Relaxed structures: Hf3TiIn

A uniaxial stress strained Hf3TiIn along [100]. Positive strain is tensile. Indices refer to the conventional cell of the ordered crystal (Imm2). The atoms and the rest of the lattice relaxed, so that the only stress is the imposed one.

Hf3TiIn (Imm2), relaxed in N12 (VASP):
{"group": "Imm2", "cell": {"a": 3.25, "b": 3.988, "c": 15.818}, "sites": [["Hf", "2a", 0, 0, 0.3986], ["Hf", "2a", 0, 0, 0.6031], ["Hf", "2a", 0, 0, 0.7933], ["In", "2a", 0, 0, 0.0014], ["Ti", "2a", 0, 0, 0.2036]]}

Hf3TiIn (Imm2), relaxed in HSE06 (our DFT code):
{"group": "Imm2", "cell": {"a": 3.278, "b": 4.082, "c": 15.942}, "sites": [["Hf", "2a", 0, 0, 0.3974], ["Hf", "2a", 0, 0, 0.6035], ["Hf", "2a", 0, 0, 0.7907], ["In", "2a", 0, 0, 0.001], ["Ti", "2a", 0, 0, 0.2073]]}

Hf3TiIn (Imm2), relaxed in LDA (SIESTA):
{"group": "Imm2", "cell": {"a": 3.189, "b": 4.009, "c": 15.462}, "sites": [["Hf", "2a", 0, 0, 0.3977], ["Hf", "2a", 0, 0, 0.6036], ["Hf", "2a", 0, 0, 0.7933], ["In", "2a", 0, 0, 0.0015], ["Ti", "2a", 0, 0, 0.2039]]}

Hf3TiIn (Imm2), +1% uniaxial strain along [100], relaxed in r2SCAN (our DFT code):
{"group": "Imm2", "cell": {"a": 3.29, "b": 4.081, "c": 15.754}, "sites": [["Hf", "2a", 0, 0, 0.3981], ["Hf", "2a", 0, 0, 0.6029], ["Hf", "2a", 0, 0, 0.7921], ["In", "2a", 0, 0, 0.0012], ["Ti", "2a", 0, 0, 0.2058]]}

Hf3TiIn (Imm2), +1% uniaxial strain along [100], relaxed in PBEsol (our DFT code):
{"group": "Imm2", "cell": {"a": 3.269, "b": 4.053, "c": 15.5}, "sites": [["Hf", "2a", 0, 0, 0.3981], ["Hf", "2a", 0, 0, 0.6028], ["Hf", "2a", 0, 0, 0.7926], ["In", "2a", 0, 0, 0.0013], ["Ti", "2a", 0, 0, 0.2052]]}

Hf3TiIn (Imm2), +1% uniaxial strain along [100], relaxed in N12 (VASP):
{"group": "Imm2", "cell": {"a": 3.282, "b": 3.959, "c": 15.816}, "sites": [["Hf", "2a", 0, 0, 0.3989], ["Hf", "2a", 0, 0, 0.603], ["Hf", "2a", 0, 0, 0.7931], ["In", "2a", 0, 0, 0.0013], ["Ti", "2a", 0, 0, 0.2037]]}

Hf3TiIn (Imm2), +1% uniaxial strain along [100], relaxed in HSE06 (our DFT code):
{"group": "Imm2", "cell": {"a": 3.31, "b": 4.049, "c": 15.958}, "sites": [["Hf", "2a", 0, 0, 0.3975], ["Hf", "2a", 0, 0, 0.6035], ["Hf", "2a", 0, 0, 0.7905], ["In", "2a", 0, 0, 0.001], ["Ti", "2a", 0, 0, 0.2074]]}

Hf3TiIn (Imm2), +1% uniaxial strain along [100], relaxed in LDA (SIESTA):
{"group": "Imm2", "cell": {"a": 3.22, "b": 3.981, "c": 15.443}, "sites": [["Hf", "2a", 0, 0, 0.3979], ["Hf", "2a", 0, 0, 0.6034], ["Hf", "2a", 0, 0, 0.7931], ["In", "2a", 0, 0, 0.0015], ["Ti", "2a", 0, 0, 0.2041]]}

Hf3TiIn (Imm2), +2% uniaxial strain along [100], relaxed in r2SCAN (our DFT code):
{"group": "Imm2", "cell": {"a": 3.322, "b": 4.049, "c": 15.75}, "sites": [["Hf", "2a", 0, 0, 0.3983], ["Hf", "2a", 0, 0, 0.6027], ["Hf", "2a", 0, 0, 0.7919], ["In", "2a", 0, 0, 0.0011], ["Ti", "2a", 0, 0, 0.206]]}

Hf3TiIn (Imm2), +2% uniaxial strain along [100], relaxed in PBEsol (our DFT code):
{"group": "Imm2", "cell": {"a": 3.301, "b": 4.02, "c": 15.495}, "sites": [["Hf", "2a", 0, 0, 0.3982], ["Hf", "2a", 0, 0, 0.6027], ["Hf", "2a", 0, 0, 0.7923], ["In", "2a", 0, 0, 0.0013], ["Ti", "2a", 0, 0, 0.2055]]}

Hf3TiIn (Imm2), +2% uniaxial strain along [100], relaxed in N12 (VASP):
{"group": "Imm2", "cell": {"a": 3.315, "b": 3.927, "c": 15.82}, "sites": [["Hf", "2a", 0, 0, 0.399], ["Hf", "2a", 0, 0, 0.6029], ["Hf", "2a", 0, 0, 0.7928], ["In", "2a", 0, 0, 0.0013], ["Ti", "2a", 0, 0, 0.204]]}

Hf3TiIn (Imm2), +2% uniaxial strain along [100], relaxed in HSE06 (our DFT code):
{"group": "Imm2", "cell": {"a": 3.343, "b": 4.015, "c": 15.973}, "sites": [["Hf", "2a", 0, 0, 0.3976], ["Hf", "2a", 0, 0, 0.6035], ["Hf", "2a", 0, 0, 0.7902], ["In", "2a", 0, 0, 0.001], ["Ti", "2a", 0, 0, 0.2076]]}

Hf3TiIn (Imm2), +2% uniaxial strain along [100], relaxed in LDA (SIESTA):
{"group": "Imm2", "cell": {"a": 3.252, "b": 3.953, "c": 15.414}, "sites": [["Hf", "2a", 0, 0, 0.398], ["Hf", "2a", 0, 0, 0.6033], ["Hf", "2a", 0, 0, 0.7928], ["In", "2a", 0, 0, 0.0015], ["Ti", "2a", 0, 0, 0.2044]]}

Hf3TiIn (Imm2), +3% uniaxial strain along [100], relaxed in r2SCAN (our DFT code):
{"group": "Imm2", "cell": {"a": 3.355, "b": 4.015, "c": 15.753}, "sites": [["Hf", "2a", 0, 0, 0.3985], ["Hf", "2a", 0, 0, 0.6026], ["Hf", "2a", 0, 0, 0.7916], ["In", "2a", 0, 0, 0.0011], ["Ti", "2a", 0, 0, 0.2063]]}

Hf3TiIn (Imm2), +3% uniaxial strain along [100], relaxed in PBEsol (our DFT code):
{"group": "Imm2", "cell": {"a": 3.333, "b": 3.986, "c": 15.489}, "sites": [["Hf", "2a", 0, 0, 0.3983], ["Hf", "2a", 0, 0, 0.6026], ["Hf", "2a", 0, 0, 0.792], ["In", "2a", 0, 0, 0.0013], ["Ti", "2a", 0, 0, 0.2059]]}

Hf3TiIn (Imm2), +3% uniaxial strain along [100], relaxed in N12 (VASP):
{"group": "Imm2", "cell": {"a": 3.347, "b": 3.89, "c": 15.826}, "sites": [["Hf", "2a", 0, 0, 0.3989], ["Hf", "2a", 0, 0, 0.603], ["Hf", "2a", 0, 0, 0.7923], ["In", "2a", 0, 0, 0.0013], ["Ti", "2a", 0, 0, 0.2044]]}

Hf3TiIn (Imm2), +3% uniaxial strain along [100], relaxed in HSE06 (our DFT code):
{"group": "Imm2", "cell": {"a": 3.376, "b": 3.977, "c": 15.996}, "sites": [["Hf", "2a", 0, 0, 0.3977], ["Hf", "2a", 0, 0, 0.6036], ["Hf", "2a", 0, 0, 0.79], ["In", "2a", 0, 0, 0.001], ["Ti", "2a", 0, 0, 0.2077]]}

Hf3TiIn (Imm2), +3% uniaxial strain along [100], relaxed in LDA (SIESTA):
{"group": "Imm2", "cell": {"a": 3.284, "b": 3.923, "c": 15.388}, "sites": [["Hf", "2a", 0, 0, 0.398], ["Hf", "2a", 0, 0, 0.6032], ["Hf", "2a", 0, 0, 0.7925], ["In", "2a", 0, 0, 0.0014], ["Ti", "2a", 0, 0, 0.2048]]}

Hf3TiIn (Imm2), +3% uniaxial strain along [100], other dimensions held, relaxed in r2SCAN (our DFT code):
{"group": "Imm2", "cell": {"a": 3.355, "b": 4.12, "c": 15.735}, "sites": [["Hf", "2a", 0, 0, 0.3984], ["Hf", "2a", 0, 0, 0.6022], ["Hf", "2a", 0, 0, 0.792], ["In", "2a", 0, 0, 0.0011], ["Ti", "2a", 0, 0, 0.2062]]}

Hf3TiIn (Imm2), +3% uniaxial strain along [100], other dimensions held, relaxed in PBEsol (our DFT code):
{"group": "Imm2", "cell": {"a": 3.333, "b": 4.088, "c": 15.5}, "sites": [["Hf", "2a", 0, 0, 0.3983], ["Hf", "2a", 0, 0, 0.6022], ["Hf", "2a", 0, 0, 0.7923], ["In", "2a", 0, 0, 0.0013], ["Ti", "2a", 0, 0, 0.2059]]}

Hf3TiIn (Imm2), +3% uniaxial strain along [100], other dimensions held, relaxed in N12 (VASP):
{"group": "Imm2", "cell": {"a": 3.347, "b": 3.988, "c": 15.818}, "sites": [["Hf", "2a", 0, 0, 0.399], ["Hf", "2a", 0, 0, 0.6026], ["Hf", "2a", 0, 0, 0.7925], ["In", "2a", 0, 0, 0.0014], ["Ti", "2a", 0, 0, 0.2045]]}

Hf3TiIn (Imm2), +3% uniaxial strain along [100], other dimensions held, relaxed in HSE06 (our DFT code):
{"group": "Imm2", "cell": {"a": 3.376, "b": 4.081, "c": 15.945}, "sites": [["Hf", "2a", 0, 0, 0.3978], ["Hf", "2a", 0, 0, 0.6031], ["Hf", "2a", 0, 0, 0.7905], ["In", "2a", 0, 0, 0.001], ["Ti", "2a", 0, 0, 0.2076]]}

Hf3TiIn (Imm2), +3% uniaxial strain along [100], other dimensions held, relaxed in LDA (SIESTA):
{"group": "Imm2", "cell": {"a": 3.284, "b": 4.01, "c": 15.456}, "sites": [["Hf", "2a", 0, 0, 0.3979], ["Hf", "2a", 0, 0, 0.6031], ["Hf", "2a", 0, 0, 0.7926], ["In", "2a", 0, 0, 0.0014], ["Ti", "2a", 0, 0, 0.205]]}
